WZnAl2 (Pmm2)

This crystal was built from WZnAl2 (I4/mmm) by relaxing it anew from a structure of space group Pmm2.

Structure relaxed by r2SCAN in the program VASP. Also run on that structure: the hybrid HSE06 (VASP). Relaxed separately: the machine-learned potential PET-OMAD-S and PBEsol (GPAW).

Computing times, on virtual CPUs of a shared AMD EPYC server
Method | k-points | One run
r2SCAN (VASP) | 14×8×8 | not given
r2SCAN (GPAW) | 14×8×8 | 82 s on 8 CPUs
PBEsol (GPAW) | 14×8×8 | 92 s on 2 CPUs
SCAN (GPAW) | 14×8×8 | 3 min on 4 CPUs
MS-PBEl (VASP) | 14×8×8 | not given
HSE06 (VASP) | 12×8×8 | not given
PET-OMAD-S | n/a | under 1 s on 1 CPU
One run is the wall time to compute the 4-atom cell from scratch, at fixed geometry with those k-points, plus any analysis of its bands, orbitals and charges, which differs between methods. HSE06 (VASP) takes its exact exchange from every second k-point along each axis.

The Fermi velocity is from interpolated bands, which at times puts it 10 to 20% too low. HSE06 tends to make a metal's bands too wide and its moments too large, so a GGA is often nearer to measurement. The density of states is a broadened average over interpolated bands, and can be 20% or more from the value at the Fermi level itself.

Orthorhombic, Pmm2 (No. 25), with a = 2.713 Å, b = 4.629 Å, c = 4.787 Å
Al 1c (1/2, 0, 0.496), 1d (1/2, 1/2, 0.841)
Zn 1b (0, 1/2, 0.335)
W 1a (0, 0, 0.000)

Property | Method and value
Formation energy (eV/atom) | r2SCAN gives −0.031, PET-OMAD-S gives −0.018, PBEsol gives −0.018
Volume per atom (Å³) | r2SCAN gives 15.03, PET-OMAD-S gives 14.89, PBEsol gives 14.97
Bulk modulus (GPa) | PET-OMAD-S gives 136
Density of states at E_F (states/eV per atom) | r2SCAN gives 0.40, HSE06 gives 0.30, PBEsol gives 0.43
Mean Fermi velocity (10⁵ m/s) | r2SCAN gives 5.0, HSE06 gives 6.8, PBEsol gives 4.6

It has no band gap in r2SCAN, and the states at the Fermi level are mainly W d. It has none in HSE06 either.

At 0 K, PET-OMAD-S finds no imaginary vibration in a supercell of 64 atoms. In r2SCAN another structure, of space group I4/mmm, lies 129 meV/atom lower.